Relaxed structures: ZrVC2

In ZrVC2, one C atom in 16 (next to 4 V and 2 Zr) was replaced by B, N or P. All runs used one cell of 32 atoms, in which the atoms and the lattice relaxed.

ZrVC2 (P4/mmm), relaxed in LDA (Quantum ESPRESSO):
{"group": "P4/mmm", "cell": {"a": 3.121, "c": 4.355}, "sites": [["C", "1b", 0, 0, 0.5], ["C", "1c", 0.5, 0.5, 0], ["V", "1d", 0.5, 0.5, 0.5], ["Zr", "1a", 0, 0, 0]]}

B substituting for C (next to 4 V and 2 Zr) in ZrVC2 (P4/mmm), 1 in 16, relaxed in LDA (Quantum ESPRESSO):
{"group": "I4/mmm", "cell": {"a": 8.848, "c": 8.719}, "sites": [["B", "2b", 0, 0, 0.5], ["C", "2a", 0, 0, 0], ["C", "4c", 0, 0.5, 0], ["C", "8h", 0.2498, 0.2498, 0], ["C", "16n", 0, 0.2504, 0.2492], ["V", "8i", 0, 0.2572, 0], ["V", "8j", 0, 0.2538, 0.5], ["Zr", "4d", 0, 0.5, 0.25], ["Zr", "4e", 0, 0, 0.243], ["Zr", "8f", 0.25, 0.25, 0.25]]}

N substituting for C (next to 4 V and 2 Zr) in ZrVC2 (P4/mmm), 1 in 16, relaxed in LDA (Quantum ESPRESSO):
{"group": "Fmm2", "cell": {"a": 8.668, "b": 12.649, "c": 12.711}, "sites": [["C", "4a", 0, 0, 0.5079], ["C", "4a", 0, 0, 0.7497], ["C", "4a", 0, 0, 0.9733], ["C", "8c", 0, 0.2397, 0.5106], ["C", "8c", 0, 0.2405, 0.7407], ["C", "16e", 0.232, 0.1259, 0.1278], ["C", "16e", 0.2486, 0.1238, 0.3778], ["N", "4a", 0, 0, 0.2872], ["V", "8c", 0, 0.1136, 0.8614], ["V", "8c", 0, 0.1146, 0.3972], ["V", "8c", 0, 0.1164, 0.6287], ["V", "8c", 0, 0.1573, 0.1227], ["Zr", "8b", 0.25, 0.25, 0.0002], ["Zr", "8b", 0.25, 0.25, 0.2537], ["Zr", "8d", 0.2332, 0, 0.2528], ["Zr", "8d", 0.2387, 0, 0.0047]]}

P substituting for C (next to 4 V and 2 Zr) in ZrVC2 (P4/mmm), 1 in 16, relaxed in LDA (Quantum ESPRESSO):
{"group": "I4/mmm", "cell": {"a": 8.902, "c": 8.821}, "sites": [["C", "2a", 0, 0, 0], ["C", "4c", 0, 0.5, 0], ["C", "8h", 0.2499, 0.2499, 0], ["C", "16n", 0, 0.2512, 0.2481], ["P", "2b", 0, 0, 0.5], ["V", "8i", 0, 0.2615, 0], ["V", "8j", 0, 0.2711, 0.5], ["Zr", "4d", 0, 0.5, 0.25], ["Zr", "4e", 0, 0, 0.2332], ["Zr", "8f", 0.25, 0.25, 0.25]]}
